Computed properties of W3CrO12 (R-3)

W3CrO12 was derived from W3MoO12 (R-3; itself made from WO3 by substitution) by replacing Mo by Cr.

Structure relaxed by PBE in the program VASP. Relaxed separately: the machine-learned potential PET-OMAD-S.

Computing times, on virtual CPUs of a shared server
Method | k-points | One run
PBE (VASP) | 5×5×5 | 3.6 min on 2 CPUs
PET-OMAD-S | n/a | under 1 s on 1 CPU
One run is the wall time to compute the 16-atom cell from scratch, at fixed geometry with those k-points, plus any analysis of its bands, orbitals and charges, which differs between methods.

A machine-learned potential finds that this structure, once disturbed, distorts and gains at least 61 meV per atom. The properties listed below are for a state with no moment on Cr. Spin-orbit coupling is left out of the properties listed below, though the crystal holds W.

Property | PBE | PET-OMAD-S
Band gap (eV) | 0.08 | n/a
Formation energy (eV/atom) | −1.881 | n/a
Volume per atom (Å³) | 12.92 | 12.58
Bulk modulus (GPa) | n/a | 35

The PBE gap is so narrow that the bands may be crossed or inverted.

At 0 K, PET-OMAD-S finds it unstable, with imaginary vibration at the zone centre (down to 383i cm⁻¹).

The crystal is trigonal (R-3). Its primitive cell in POSCAR format:
W3CrO12
1.0
-5.2708 3.0431 2.1484
0 -6.0862 2.1484
5.2708 3.0431 2.1484
O Cr W
12 1 3
Direct
0.9271 0.2112 0.7157
0.2842 0.4961 0.2242
0.4961 0.2242 0.2842
0.7758 0.7158 0.5039
0.7157 0.9271 0.2112
0.2112 0.7157 0.9271
0.7888 0.2843 0.0729
0.2843 0.0729 0.7888
0.2242 0.2842 0.4961
0.5039 0.7758 0.7158
0.7158 0.5039 0.7758
0.0729 0.7888 0.2843
0.5 0.5 0.5
0 0.5 0
0.5 0 0
0 0 0.5

Cr has 6 O at 1.84 Å; W has 6 O at 1.90 to 1.93 Å.